Relaxed structures: V2CrS6

In V2CrS6, one Cr atom in 4 was replaced by Mo or In. All runs used one cell of 36 atoms, in which the atoms and the lattice relaxed.

V2CrS6 (P-1), spin-polarized, relaxed in rVV10:
{"group": "P-1", "cell": {"a": 3.256, "b": 7.028, "c": 7.722, "alpha": 109.67, "beta": 102.16, "gamma": 90.01}, "sites": [["Cr", "1a", 0, 0, 0], ["S", "2i", 0.1654, 0.0848, 0.3308], ["S", "2i", 0.1697, 0.5758, 0.3397], ["S", "2i", 0.4973, 0.2432, 0.9942], ["V", "2i", 0.3421, 0.6778, 0.6855]]}

Mo substituting for Cr in V2CrS6 (P-1), 1 in 4, spin-polarized, relaxed in rVV10:
{"group": "P-1", "cell": {"a": 8.635, "b": 9.035, "c": 9.611, "alpha": 80.73, "beta": 75.54, "gamma": 65.59}, "sites": [["Cr", "1h", 0.5, 0.5, 0.5], ["Cr", "2i", 0.2344, 0.7602, 0.7598], ["Mo", "1a", 0, 0, 0], ["S", "2i", 0.0049, 0.9912, 0.2555], ["S", "2i", 0.0762, 0.5841, 0.3414], ["S", "2i", 0.0836, 0.5868, 0.8383], ["S", "2i", 0.166, 0.1741, 0.9117], ["S", "2i", 0.1678, 0.1788, 0.4058], ["S", "2i", 0.2535, 0.7537, 0.508], ["S", "2i", 0.254, 0.7399, 0.0015], ["S", "2i", 0.3314, 0.3406, 0.5796], ["S", "2i", 0.3372, 0.3157, 0.0952], ["S", "2i", 0.4091, 0.914, 0.6681], ["S", "2i", 0.4163, 0.9305, 0.1547], ["S", "2i", 0.4922, 0.5093, 0.7467], ["V", "2i", 0.0927, 0.6051, 0.5998], ["V", "2i", 0.16, 0.1467, 0.1531], ["V", "2i", 0.315, 0.3679, 0.3391], ["V", "2i", 0.3906, 0.9104, 0.9036]]}

In substituting for Cr in V2CrS6 (P-1), 1 in 4, spin-polarized, relaxed in rVV10 (doubtful):
{"group": "P-1", "cell": {"a": 8.857, "b": 9.131, "c": 9.694, "alpha": 78.03, "beta": 73.83, "gamma": 65.41}, "sites": [["Cr", "1h", 0.5, 0.5, 0.5], ["Cr", "2i", 0.2562, 0.7405, 0.7427], ["In", "1a", 0, 0, 0], ["S", "2i", 0.0079, 0.9881, 0.7231], ["S", "2i", 0.0827, 0.5807, 0.3374], ["S", "2i", 0.0884, 0.5796, 0.8274], ["S", "2i", 0.1618, 0.1867, 0.418], ["S", "2i", 0.1955, 0.1582, 0.9346], ["S", "2i", 0.2593, 0.7472, 0.4919], ["S", "2i", 0.2724, 0.7497, 0.98], ["S", "2i", 0.3248, 0.3389, 0.0983], ["S", "2i", 0.334, 0.3386, 0.5871], ["S", "2i", 0.4078, 0.9304, 0.1578], ["S", "2i", 0.4232, 0.9052, 0.6563], ["S", "2i", 0.4965, 0.4959, 0.7479], ["V", "2i", 0.1091, 0.589, 0.5679], ["V", "2i", 0.1292, 0.1791, 0.1913], ["V", "2i", 0.3339, 0.3596, 0.3456], ["V", "2i", 0.4619, 0.899, 0.8771]]}

In substituting for Cr in V2CrS6 (P-1), 1 in 4, spin-polarized, relaxed in r2SCAN+D3(BJ) (doubtful):
{"group": "P-1", "cell": {"a": 8.808, "b": 9.054, "c": 9.706, "alpha": 77.9, "beta": 74.39, "gamma": 65.84}, "sites": [["Cr", "1h", 0.5, 0.5, 0.5], ["Cr", "2i", 0.2408, 0.744, 0.7492], ["In", "1a", 0, 0, 0], ["S", "2i", 0.0039, 0.0075, 0.2707], ["S", "2i", 0.074, 0.5839, 0.8323], ["S", "2i", 0.0812, 0.5833, 0.3399], ["S", "2i", 0.1719, 0.1749, 0.4154], ["S", "2i", 0.1965, 0.1576, 0.9304], ["S", "2i", 0.2515, 0.7385, 0.5037], ["S", "2i", 0.2678, 0.7544, 0.9815], ["S", "2i", 0.3259, 0.3428, 0.586], ["S", "2i", 0.3314, 0.3329, 0.1009], ["S", "2i", 0.4152, 0.9278, 0.1554], ["S", "2i", 0.4191, 0.9025, 0.6608], ["S", "2i", 0.4927, 0.5082, 0.7419], ["V", "2i", 0.0698, 0.6024, 0.5881], ["V", "2i", 0.1483, 0.1673, 0.1761], ["V", "2i", 0.3197, 0.3607, 0.3554], ["V", "2i", 0.4554, 0.9009, 0.8763]]}
